Relaxed structures: In4S3Te3

Biaxial strain was applied to In4S3Te3 in the (100) plane. Positive strain is tensile. Indices refer to the conventional cell of the ordered crystal (Cm). The atoms and the rest of the lattice relaxed, so that the only stress is the imposed one.

In4S3Te3 (Cm), -1% biaxial strain in the (100) plane, relaxed in PBE+D3(BJ) (GPAW):
{"group": "Cm", "cell": {"a": 19.28, "b": 3.994, "c": 6.949, "beta": 97.6}, "sites": [["In", "2a", 0.0922, 0.5, 0.2245], ["In", "2a", 0.1138, 0, 0.7186], ["In", "2a", 0.387, 0, 0.8085], ["In", "2a", 0.41, 0.5, 0.3129], ["S", "2a", 0.1572, 0, 0.4003], ["S", "2a", 0.3415, 0, 0.1274], ["S", "2a", 0.4974, 0, 0.4491], ["Te", "2a", 0.1899, 0.5, 0.9404], ["Te", "2a", 0.3115, 0.5, 0.5827], ["Te", "2a", 0.4994, 0.5, 0.9355]]}

In4S3Te3 (Cm), -2% biaxial strain in the (100) plane, relaxed in PBE+D3(BJ) (GPAW):
{"group": "Cm", "cell": {"a": 19.508, "b": 3.953, "c": 6.878, "beta": 97.37}, "sites": [["In", "2a", 0.0891, 0.5, 0.2264], ["In", "2a", 0.1173, 0, 0.7296], ["In", "2a", 0.3889, 0, 0.798], ["In", "2a", 0.4095, 0.5, 0.3089], ["S", "2a", 0.1547, 0, 0.4028], ["S", "2a", 0.3428, 0, 0.1188], ["S", "2a", 0.4943, 0, 0.4518], ["Te", "2a", 0.0006, 0, 0.9327], ["Te", "2a", 0.1921, 0.5, 0.9535], ["Te", "2a", 0.3107, 0.5, 0.5776]]}

In4S3Te3 (Cm), -3% biaxial strain in the (100) plane, relaxed in PBE+D3(BJ) (GPAW):
{"group": "Cm", "cell": {"a": 19.667, "b": 3.913, "c": 6.808, "beta": 97.48}, "sites": [["In", "2a", 0.088, 0.5, 0.2255], ["In", "2a", 0.1175, 0, 0.7326], ["In", "2a", 0.3891, 0, 0.7944], ["In", "2a", 0.41, 0.5, 0.3089], ["S", "2a", 0.1542, 0, 0.4035], ["S", "2a", 0.3433, 0, 0.1171], ["S", "2a", 0.4942, 0, 0.4542], ["Te", "2a", 0.0008, 0, 0.9321], ["Te", "2a", 0.1927, 0.5, 0.9577], ["Te", "2a", 0.3102, 0.5, 0.5741]]}

In4S3Te3 (Cm), -3% biaxial strain in the (100) plane, other dimensions held, relaxed in PBE+D3(BJ) (GPAW):
{"group": "Cm", "cell": {"a": 19.109, "b": 3.913, "c": 6.808, "beta": 97.07}, "sites": [["In", "2a", 0.0914, 0.5, 0.221], ["In", "2a", 0.1143, 0, 0.7172], ["In", "2a", 0.3859, 0, 0.8033], ["In", "2a", 0.411, 0.5, 0.314], ["S", "2a", 0.1593, 0, 0.3954], ["S", "2a", 0.3404, 0, 0.1292], ["S", "2a", 0.498, 0, 0.4615], ["Te", "2a", 0.193, 0.5, 0.9411], ["Te", "2a", 0.3079, 0.5, 0.5778], ["Te", "2a", 0.499, 0.5, 0.9395]]}
